Crystal record: Sr4ZrTi3O12 (Im-3m)

This crystal was derived from CaTiO3 (Pm-3m) by replacing Ca by Sr, then replacing 25% of the Ti by Zr in an ordered pattern.

How was it computed?
The geometry is from PBE (Quantum ESPRESSO, 40 Ry cutoff) under symmetry constraints. Single-point runs followed with local-orbital PBE+U (SIESTA; U = 2.5 eV on Ti 3d).

Computing times, on virtual CPUs of a shared server
Method | k-points | One run
PBE (Quantum ESPRESSO) | 4×4×4 | 2.6 min on 4 CPUs
PBE+U (SIESTA) | 4×4×4 | not given
One run is the wall time to compute the 20-atom cell from scratch, at fixed geometry with those k-points, plus any analysis of its bands, orbitals and charges, which differs between methods.

A machine-learned potential finds that this structure, once disturbed, distorts and gains at least 9 meV per atom.

Where are the atoms?
The crystal is cubic (Im-3m). Its primitive cell in POSCAR format:
Sr4ZrTi3O12
1.0
3.9984 3.9984 3.9984
-3.9984 3.9984 -3.9984
-3.9984 3.9984 3.9984
O Sr Zr Ti
12 4 1 3
Direct
0.2579 0.2579 0
0.25 0.75 0.5
0.75 0.25 0.5
0.7421 0.7421 0
0 0.7421 0.2579
0 0.2579 0.7421
0.5 0.75 0.75
0.5 0.25 0.25
0.2579 0 0.7421
0.25 0.5 0.25
0.7421 0 0.2579
0.75 0.5 0.75
0.5 0 0
0.5 0.5 0.5
0 0 0.5
0 0.5 0
0 0 0
0 0.5 0.5
0.5 0 0.5
0.5 0.5 0

What does the calculation predict?
Property | PBE | PBE+U
Band gap (eV) | 2.08 | 2.30
Formation energy (eV/atom) | −3.165 | n/a
Volume per atom (Å³) | 12.78 | n/a

In PBE the gap is indirect; the valence edge is mainly O p; the conduction edge is mainly Ti d.

What has been measured?
The measured lattice constant a is 3.938 Å (Rendón-Angeles et al., 2026; one of 2 reports; on samples of about this composition whose sites are disordered), while PBE gives 3.998 Å for the parent's cell size. The measured band gap is 3.19 eV (Khunrattanaphon, 2010; on samples of about this composition whose sites are disordered), while PBE gives 2.08 eV.

What is known of its stability?
At 0 K, the machine-learned potential SevenNet-0+D3(BJ) finds it unstable, with imaginary vibration at the zone centre (down to 156i cm⁻¹).